Computed properties of Ta2Mo8AlNi (P-1)

Ta2Mo8AlNi was built from WMo4Al (C2/m) by replacing 50% of the Al by Ni in an ordered pattern, then replacing W by Ta.

How was it computed?
Structure relaxed by r2SCAN in a DFT program. Relaxed separately: the hybrid HSE06 and PBEsol.

Computing times, on virtual CPUs of a shared AMD EPYC server
Method | k-points | One run
r2SCAN | 7×6×5 | 2.9 min on 1 CPU
PBEsol | 7×6×5 | 96 s on 1 CPU
r2SCAN+rVV10 | 7×6×5 | 65 s on 2 CPUs
HSE06 | 7×6×5 | 2 min on 8 CPUs
HISS+SOC | 7×6×5 | 17 min on 16 CPUs
One run is the wall time to compute the 12-atom cell from scratch, at fixed geometry with those k-points, plus any analysis of its bands, orbitals and charges, which differs between methods.

The properties listed below are for a state with no moment on Ni. HSE06 tends to make a metal's bands too wide and its moments too large, so a GGA is often nearer to measurement. The density of states is a broadened average over interpolated bands, and can be 20% or more from the value at the Fermi level itself.

What does the calculation predict?
Property | r2SCAN | HSE06 | PBEsol
Formation energy (eV/atom) | −0.017 | 0.004 | −0.020
Volume per atom (Å³) | 15.57 | 15.43 | 15.28
Bulk modulus (GPa) | n/a | n/a | 236
Density of states within 0.4 eV of E_F (states/eV per atom) | 0.84 | 0.62 | 0.89
Shear modulus (GPa) | n/a | n/a | 93
Debye temperature from elasticity (K) | n/a | n/a | 392

It has no band gap in r2SCAN, and the states at the Fermi level are mainly Mo d. It has none in HSE06 or HISS+SOC either.

What is known of its stability?
At 0 K, PBEsol finds no imaginary vibration at the zone centre.

Where are the atoms?
data_Ta2Mo8AlNi
_symmetry_space_group_name_H-M 'P-1'
_symmetry_Int_Tables_number 2
_cell_length_a 5.159
_cell_length_b 6.375
_cell_length_c 6.872
_cell_angle_alpha 103.52
_cell_angle_beta 110.05
_cell_angle_gamma 107.92
loop_
_atom_site_label
_atom_site_fract_x
_atom_site_fract_y
_atom_site_fract_z
Ni1 0.5 0 0.5
Al1 0.5 0.5 0.5
Mo1 0.9873 0.0776 0.3366
Mo2 0.0175 0.4178 0.662
Mo3 0.5048 0.6722 0.1717
Mo4 0.5037 0.1655 0.1688
Ta1 0.0047 0.2514 0.0042